Relaxed structures: Zn3HgSe4

In Zn3HgSe4, every Hg atom was replaced by Mg or Cd. Each began in the structure of Zn3HgSe4, and the atoms and the lattice relaxed within its symmetry.

Zn3HgSe4 (Cm), relaxed in HSE06:
{"group": "Cm", "cell": {"a": 15.248, "b": 4.102, "c": 7.122, "beta": 117.64}, "sites": [["Hg", "2a", 0.0055, 0, 0.3377], ["Se", "2a", 0.1882, 0.5, 0.0245], ["Se", "2a", 0.2, 0, 0.5313], ["Se", "2a", 0.4304, 0, 0.0815], ["Se", "2a", 0.4396, 0.5, 0.6207], ["Zn", "2a", 0.0027, 0.5, 0.8374], ["Zn", "2a", 0.2478, 0, 0.9163], ["Zn", "2a", 0.2559, 0.5, 0.4206]]}

MgZn3Se4 (Cm), relaxed in HSE06:
{"group": "Cm", "cell": {"a": 15.088, "b": 4.073, "c": 7.059, "beta": 117.84}, "sites": [["Mg", "2a", 0.0022, 0, 0.3338], ["Se", "2a", 0.1897, 0.5, 0.0247], ["Se", "2a", 0.1944, 0, 0.5259], ["Se", "2a", 0.4353, 0, 0.0946], ["Se", "2a", 0.4406, 0.5, 0.6148], ["Zn", "2a", 0.0026, 0.5, 0.8378], ["Zn", "2a", 0.2502, 0, 0.9161], ["Zn", "2a", 0.2551, 0.5, 0.4222]]}

MgZn3Se4 (Cm), relaxed in r2SCAN:
{"group": "Cm", "cell": {"a": 15.026, "b": 4.05, "c": 7.021, "beta": 117.79}, "sites": [["Mg", "2a", 0.0024, 0, 0.3338], ["Se", "2a", 0.1894, 0.5, 0.0247], ["Se", "2a", 0.1948, 0, 0.526], ["Se", "2a", 0.4346, 0, 0.0934], ["Se", "2a", 0.4406, 0.5, 0.6155], ["Zn", "2a", 0.0026, 0.5, 0.8382], ["Zn", "2a", 0.2499, 0, 0.9159], ["Zn", "2a", 0.2556, 0.5, 0.4226]]}

Zn3CdSe4 (Cm), relaxed in HSE06:
{"group": "Cm", "cell": {"a": 15.224, "b": 4.098, "c": 7.119, "beta": 117.71}, "sites": [["Cd", "2a", 0.004, 0, 0.3363], ["Se", "2a", 0.1888, 0.5, 0.0248], ["Se", "2a", 0.1988, 0, 0.5297], ["Se", "2a", 0.4313, 0, 0.0837], ["Se", "2a", 0.44, 0.5, 0.6204], ["Zn", "2a", 0.0029, 0.5, 0.8381], ["Zn", "2a", 0.2483, 0, 0.9154], ["Zn", "2a", 0.256, 0.5, 0.4216]]}
